Tetragonal HfGe2SnO8 from first principles

This crystal was built from HfZr2TiO8 (P-4m2; itself made from HfO2 by substitution) by replacing Ti by Sn, then replacing Zr by Ge.

We optimised the atoms and lattice with plane-wave PBE in VASP, keeping the symmetry. For comparison we relaxed it with the machine-learned potential MACE-MPA-0.

Computing times, on virtual CPUs of a shared server
Method | k-points | One run
PBE (VASP) | 8×8×3 | 3.5 min on 1 CPU
MACE-MPA-0 | n/a | under 1 s on 1 CPU
One run is the wall time to compute the 12-atom cell from scratch, at fixed geometry with those k-points, plus any analysis of its bands, orbitals and charges, which differs between methods.

A machine-learned potential finds that this structure, once disturbed, distorts and gains at least 174 meV per atom.

The crystal is tetragonal, P-4m2 (No. 115), with a = 3.438 Å, c = 11.168 Å. Its sites are O 2g (0, 1/2, 0.0896), 2g (1/2, 0, 0.1782), 2g (1/2, 0, 0.4135), 2g (0, 1/2, 0.3292); Sn 1b (1/2, 1/2, 0); Ge 2e (0, 0, 0.2533); Hf 1c (1/2, 1/2, 1/2). Hf has 8 O at 1.97 to 2.57 Å; Sn has 4 O at 1.99 Å; Ge has 8 O at 1.91 to 2.51 Å.

Property | Method and value
Band gap (eV) | PBE gives 0.81
Formation energy (eV/atom) | PBE gives −1.851
Volume per atom (Å³) | PBE gives 11.00, MACE-MPA-0 gives 10.93
Harmonic-mean electron mass (m_e) | PBE gives 0.188
Harmonic-mean hole mass (m_e) | PBE gives 1.28

In PBE the gap is direct; the valence edge is mainly O p; the conduction edge is mainly Ge s, O p and O s.

At 0 K, MACE-MPA-0 finds it unstable, with imaginary vibration at the zone centre (down to 55i cm⁻¹).